Relaxed structures: AgCu4Zn8

One point defect at a time was put into AgCu4Zn8: Ag-on-Cu antisite; Zn vacancy (site 3 of 4); H interstitial. The perfect cell has 26 atoms. Its lattice was held, and the atoms relaxed.

AgCu4Zn8 (C2/m), relaxed in r2SCAN:
{"group": "C2/m", "cell": {"a": 9.819, "b": 8.462, "c": 4.981, "beta": 120.48}, "sites": [["Ag", "2a", 0, 0, 0], ["Cu", "4e", 0.25, 0.25, 0], ["Cu", "4f", 0.25, 0.25, 0.5], ["Zn", "4g", 0, 0.3383, 0], ["Zn", "4h", 0, 0.2166, 0.5], ["Zn", "4i", 0.1617, 0.5, 0.6607], ["Zn", "4i", 0.2143, 0, 0.7142]]}

AgCu4Zn8 (C2/m), relaxed in PBEsol:
{"group": "C2/m", "cell": {"a": 9.772, "b": 8.422, "c": 4.956, "beta": 120.48}, "sites": [["Ag", "2a", 0, 0, 0], ["Cu", "4e", 0.25, 0.25, 0], ["Cu", "4f", 0.25, 0.25, 0.5], ["Zn", "4g", 0, 0.3379, 0], ["Zn", "4h", 0, 0.2162, 0.5], ["Zn", "4i", 0.1621, 0.5, 0.6612], ["Zn", "4i", 0.2139, 0, 0.7138]]}

AgCu4Zn8 (C2/m), relaxed in r2SCAN+D4:
{"group": "C2/m", "cell": {"a": 9.774, "b": 8.422, "c": 4.962, "beta": 120.51}, "sites": [["Ag", "2a", 0, 0, 0], ["Cu", "4e", 0.25, 0.25, 0], ["Cu", "4f", 0.25, 0.25, 0.5], ["Zn", "4g", 0, 0.339, 0], ["Zn", "4h", 0, 0.2164, 0.5], ["Zn", "4i", 0.161, 0.5, 0.66], ["Zn", "4i", 0.214, 0, 0.714]]}

A neutral Ag-on-Cu antisite in AgCu4Zn8 (C2/m), 26-atom cell, relaxed in r2SCAN:
26
Lattice="-4.2312 4.2311 -2.4905 4.2312 4.2311 -2.4905 -4.2312 -4.2311 -7.4716" pbc="T T T"
Cu -2.132 2.111 -11.194
Zn -4.237 2.438 -9.954
Zn -2.405 4.231 -9.966
Zn -5.595 -0.013 -9.939
Zn -2.901 0.041 -9.901
Ag 0.003 0.016 -9.937
Cu -2.116 2.116 -8.717
Cu -2.143 -2.141 -8.645
Zn -1.826 0 -7.468
Zn -4.217 1.352 -7.501
Zn 0.005 1.793 -7.479
Ag -4.235 4.215 -7.497
Zn -1.33 4.19 -7.533
Zn -4.245 -1.352 -7.442
Cu -6.319 2.141 -6.298
Cu -2.116 -2.116 -6.226
Cu -2.099 2.12 -6.239
Zn -4.192 2.411 -5.053
Zn -2.868 0.013 -5.004
Zn -0.039 2.895 -5.045
Zn -2.426 4.198 -4.912
Zn 0.039 5.568 -4.917
Cu -2.116 2.116 -3.736
Ag 2.116 2.116 -3.736
Zn -1.805 0.033 -2.56
Zn -0.039 1.82 -2.418

A neutral Ag-on-Cu antisite in AgCu4Zn8 (C2/m), 26-atom cell, relaxed in PBEsol:
26
Lattice="-4.2109 4.2106 -2.4781 4.2109 4.2106 -2.4781 -4.2109 -4.2109 -7.4348" pbc="T T T"
Cu -2.122 2.101 -11.14
Zn -5.571 -0.012 -9.891
Zn -2.882 0.039 -9.857
Ag 0.002 0.015 -9.891
Zn -4.215 2.431 -9.906
Zn -2.395 4.21 -9.916
Cu -2.105 2.105 -8.674
Cu -2.132 -2.13 -8.604
Zn -4.197 1.349 -7.465
Ag -4.213 4.196 -7.457
Zn -1.328 4.171 -7.49
Zn -4.225 -1.35 -7.405
Zn -1.816 0 -7.432
Zn 0.005 1.78 -7.442
Cu -6.29 2.129 -6.265
Cu -2.105 -2.105 -6.196
Cu -2.089 2.109 -6.208
Zn -2.85 0.012 -4.978
Zn -4.173 2.399 -5.028
Zn -0.037 2.875 -5.015
Zn -2.421 4.178 -4.889
Zn 0.037 5.546 -4.898
Cu -2.105 2.105 -3.717
Ag 2.105 2.105 -3.717
Zn -1.79 0.032 -2.546
Zn -0.037 1.812 -2.407

A neutral Ag-on-Cu antisite in AgCu4Zn8 (C2/m), 26-atom cell, relaxed in r2SCAN+D4:
26
Lattice="-4.2108 4.2107 -2.481 4.2108 4.2107 -2.481 -4.2108 -4.2107 -7.4429" pbc="T T T"
Cu -2.122 2.1 -11.151
Zn -5.564 -0.012 -9.901
Zn -2.892 0.04 -9.862
Ag 0.002 0.014 -9.899
Zn -4.216 2.429 -9.916
Zn -2.393 4.21 -9.928
Cu -2.105 2.105 -8.683
Cu -2.132 -2.13 -8.612
Zn -4.197 1.341 -7.472
Zn 0.005 1.781 -7.451
Ag -4.213 4.197 -7.468
Zn -1.318 4.171 -7.504
Zn -4.224 -1.341 -7.414
Zn -1.817 0 -7.439
Cu -6.289 2.13 -6.273
Cu -2.105 -2.105 -6.202
Cu -2.089 2.111 -6.216
Zn -2.858 0.012 -4.985
Zn -4.172 2.4 -5.034
Zn -0.038 2.885 -5.026
Zn -2.417 4.178 -4.893
Zn 0.038 5.536 -4.898
Cu -2.105 2.105 -3.721
Ag 2.105 2.105 -3.721
Zn -1.794 0.033 -2.55
Zn -0.039 1.811 -2.408

A neutral Zn vacancy (site 3 of 4) in AgCu4Zn8 (C2/m), 26-atom cell, relaxed in r2SCAN:
25
Lattice="-4.2312 4.2311 -2.4905 4.2312 4.2311 -2.4905 -4.2312 -4.2311 -7.4716" pbc="T T T"
Zn -4.238 2.406 -9.976
Zn -2.384 4.231 -9.962
Ag -8.431 -0.018 -9.949
Cu -2.125 2.113 -8.716
Zn -4.261 -1.401 -7.505
Zn -1.904 0 -7.472
Zn -0.007 1.825 -7.458
Ag -4.2 4.249 -7.485
Zn -1.31 4.236 -7.469
Zn -4.261 1.401 -7.439
Cu -2.125 -2.113 -6.227
Cu -2.145 2.091 -6.201
Cu 2.095 2.101 -6.185
Zn -4.303 2.62 -4.974
Zn -2.325 4.231 -4.981
Zn 0.015 5.58 -5.013
Zn 0.015 2.882 -4.95
Zn -2.779 0 -4.807
Cu 2.083 2.107 -3.759
Cu -2.148 2.124 -3.712
Zn 1.452 4.231 -2.664
Zn -0.072 1.611 -2.497
Zn -1.31 4.226 -2.493
Cu -2.136 2.13 -1.286
Cu 2.086 2.14 -1.27

A neutral Zn vacancy (site 3 of 4) in AgCu4Zn8 (C2/m), 26-atom cell, relaxed in PBEsol:
25
Lattice="-4.2109 4.2106 -2.4781 4.2109 4.2106 -2.4781 -4.2109 -4.2109 -7.4348" pbc="T T T"
Ag -8.377 -0.011 -9.871
Zn -5.501 -0.014 -9.903
Zn -4.225 2.393 -9.927
Zn -2.389 4.21 -9.913
Cu -2.123 2.107 -8.67
Zn -4.247 -1.395 -7.481
Ag -4.166 4.222 -7.476
Zn -1.892 0 -7.435
Zn -4.247 1.394 -7.388
Zn -0.014 1.817 -7.421
Zn -1.29 4.224 -7.445
Cu -2.123 -2.107 -6.199
Cu -2.143 2.086 -6.17
Cu 2.08 2.092 -6.153
Zn -4.303 2.704 -4.953
Zn -2.268 4.211 -4.956
Zn 0.018 5.564 -5.004
Zn 0.018 2.857 -4.909
Zn -2.755 0.004 -4.787
Cu -2.139 2.118 -3.696
Cu 2.072 2.092 -3.738
Zn 1.456 4.207 -2.647
Zn -0.092 1.507 -2.482
Cu -2.131 2.119 -1.281
Cu 2.068 2.125 -1.264

A neutral Zn vacancy (site 3 of 4) in AgCu4Zn8 (C2/m), 26-atom cell, relaxed in r2SCAN+D4:
25
Lattice="-4.2108 4.2107 -2.481 4.2108 4.2107 -2.481 -4.2108 -4.2107 -7.4429" pbc="T T T"
Ag -8.397 -0.009 -9.906
Zn -4.217 2.391 -9.938
Zn -2.381 4.211 -9.924
Cu -2.114 2.104 -8.683
Zn -4.24 -1.384 -7.479
Ag -4.187 4.22 -7.461
Zn -1.882 0 -7.443
Zn -4.24 1.384 -7.406
Zn -0.007 1.819 -7.428
Zn -1.298 4.222 -7.445
Cu -2.114 -2.104 -6.203
Cu -2.136 2.084 -6.179
Cu 2.088 2.101 -6.163
Zn -4.284 2.63 -4.955
Zn -2.304 4.211 -4.962
Zn 0.017 5.553 -4.998
Zn 0.017 2.868 -4.926
Zn -2.778 0.004 -4.801
Cu -2.135 2.108 -3.698
Cu 2.075 2.102 -3.744
Zn 1.433 4.207 -2.642
Zn -0.073 1.58 -2.488
Zn -1.298 4.199 -2.479
Cu -2.123 2.109 -1.28
Cu 2.075 2.127 -1.264

A neutral H interstitial in AgCu4Zn8 (C2/m), 26-atom cell, relaxed in r2SCAN:
27
Lattice="-4.2312 4.2311 -2.4905 4.2312 4.2311 -2.4905 -4.2312 -4.2311 -7.4716" pbc="T T T"
Cu -2.176 2.136 -11.215
Zn -5.66 0.042 -9.973
Zn -4.294 2.48 -9.991
Zn -2.438 4.276 -10.002
Cu -2.207 2.179 -8.727
Zn -1.957 0.022 -7.558
Zn -0.045 1.876 -7.599
Zn -4.307 -1.363 -7.527
Zn -4.278 1.32 -7.506
Zn -1.451 4.283 -7.516
Ag -4.25 4.05 -7.295
Cu -2.139 -2.043 -6.231
Cu -2.145 2.11 -6.222
H -0.618 1.486 -5.907
Zn -2.969 0.025 -4.959
Zn -4.276 2.407 -4.966
Zn -2.432 4.256 -5.007
Zn -0.069 5.625 -4.975
Zn -0.026 2.972 -4.913
Cu -2.133 -2.06 -3.774
Cu -2.204 2.18 -3.705
Cu 2.064 2.15 -3.745
Zn -1.882 0.03 -2.513
Zn -0.056 1.828 -2.503
Ag 4.167 4.232 -2.525
Zn 1.308 4.267 -2.534
Cu 2.043 2.124 -1.252

A neutral H interstitial in AgCu4Zn8 (C2/m), 26-atom cell, relaxed in PBEsol:
27
Lattice="-4.2109 4.2106 -2.4781 4.2109 4.2106 -2.4781 -4.2109 -4.2109 -7.4348" pbc="T T T"
Cu -2.165 2.129 -11.161
Zn -5.632 0.041 -9.919
Zn -4.272 2.465 -9.943
Zn -2.439 4.259 -9.949
Cu -2.195 2.169 -8.687
Zn -0.044 1.883 -7.556
Zn -4.284 -1.355 -7.49
Zn -1.932 0.028 -7.515
Zn -4.261 1.32 -7.466
Zn -1.436 4.264 -7.475
Ag -4.219 4.05 -7.262
Cu -2.129 -2.034 -6.202
Cu -2.146 2.118 -6.201
H -0.664 1.371 -5.883
Zn -2.423 4.237 -4.972
Zn -0.066 5.609 -4.955
Zn -2.942 0.032 -4.936
Zn -4.257 2.401 -4.941
Zn -0.028 2.943 -4.909
Cu -2.128 -2.047 -3.752
Cu 2.051 2.137 -3.728
Cu -2.185 2.165 -3.694
Zn -1.864 0.031 -2.493
Zn -0.054 1.823 -2.492
Zn 1.308 4.246 -2.518
Ag 4.153 4.225 -2.5
Cu 2.038 2.118 -1.247

A neutral H interstitial in AgCu4Zn8 (C2/m), 26-atom cell, relaxed in r2SCAN+D4:
27
Lattice="-4.2108 4.2107 -2.481 4.2108 4.2107 -2.481 -4.2108 -4.2107 -7.4429" pbc="T T T"
Cu -2.165 2.126 -11.171
Zn -4.273 2.467 -9.952
Zn -2.432 4.255 -9.964
Zn -5.627 0.041 -9.933
Cu -2.196 2.168 -8.694
Zn -0.045 1.869 -7.569
Zn -4.286 -1.351 -7.498
Zn -1.94 0.023 -7.526
Zn -4.259 1.309 -7.475
Zn -1.436 4.263 -7.486
Ag -4.228 4.035 -7.275
Cu -2.129 -2.033 -6.207
Cu -2.141 2.105 -6.201
H -0.612 1.461 -5.887
Zn -2.422 4.236 -4.986
Zn -0.069 5.595 -4.956
Zn -2.956 0.027 -4.941
Zn -4.257 2.399 -4.946
Zn -0.028 2.956 -4.898
Cu -2.124 -2.05 -3.758
Cu 2.054 2.14 -3.73
Cu -2.193 2.17 -3.692
Zn -1.872 0.03 -2.502
Zn -0.056 1.818 -2.494
Zn 1.296 4.246 -2.522
Ag 4.147 4.215 -2.513
Cu 2.034 2.114 -1.247
